Computed properties of InAl2GaAs2Sb2 (P1)

InAl2GaAs2Sb2 was derived from InGa3P2Sb2 (C2; itself made from GaP by substitution) by replacing 66.7% of the Ga by Al in an ordered pattern, then replacing P by As.

VASP relaxed the cell in HSE06, with PBE PAW potentials (Al, Ga_d, As, In_d, Sb_GW), a 450 eV cutoff, Gaussian smearing of 0.02 eV, 25% exact exchange screened at 0.2 1/Å, and energies, forces and stresses corrected to twice the k-points along each axis by r2SCAN's change. A copy was also relaxed with r2SCAN (VASP).

Computing times, on virtual CPUs of a shared Intel Xeon server
Method | k-points | One run
HSE06 (VASP) | 2×2×2 | not given
r2SCAN (VASP) | 5×5×5 | not given
r2SCAN+D3(BJ) (GPAW) | 5×5×5 | 13 min on 4 CPUs
MN15 (VASP) | 3×3×3 | not given
One run is the wall time to compute the 8-atom cell from scratch, at fixed geometry with those k-points, plus any analysis of its bands, orbitals and charges, which differs between methods. Semilocal runs correct the energies, forces and stresses of HSE06 (VASP) for a coarse k-mesh, and a single run's time leaves them out.

Spin-orbit coupling is left out of the properties listed below, though the crystal holds Sb. The HSE06 k-mesh is coarse, which can put its gap about 0.1 eV off.

data_InAl2GaAs2Sb2
_symmetry_space_group_name_H-M 'P1'
_symmetry_Int_Tables_number 1
_cell_length_a 6.015
_cell_length_b 6.02
_cell_length_c 7.335
_cell_angle_alpha 66.13
_cell_angle_beta 65.84
_cell_angle_gamma 90
loop_
_atom_site_label
_atom_site_fract_x
_atom_site_fract_y
_atom_site_fract_z
As1 0.3811 0.6082 0.2597
As2 0.6407 0.3922 0.7403
Al1 0.5016 0.7247 0.4998
Ga1 0.0014 0.2733 0.5002
Al2 0.7245 0.5005 0.9999
In1 0.2743 0.0005 0.0001
Sb1 0.8591 0.1319 0.2584
Sb2 0.1173 0.8687 0.7417

Band gap (eV): HSE06 gives 1.45, r2SCAN gives 1.10
Formation energy (eV/atom): HSE06 gives −0.374, r2SCAN gives −0.363
Volume per atom (Å³): HSE06 gives 27.15, r2SCAN gives 27.21

In HSE06 the gap is direct; the valence edge is mainly Sb p and As p. MN15 typically makes a semiconductor's gap 1.1 eV too wide. The hybrid MN15 in the program VASP disagrees on the band gap, giving 2.51 eV. PBEsol in the program VASP disagrees on the formation energy, giving −0.205 eV/atom.

At 0 K, the machine-learned potential PET-OMat-S finds no imaginary vibration in a supercell of 64 atoms.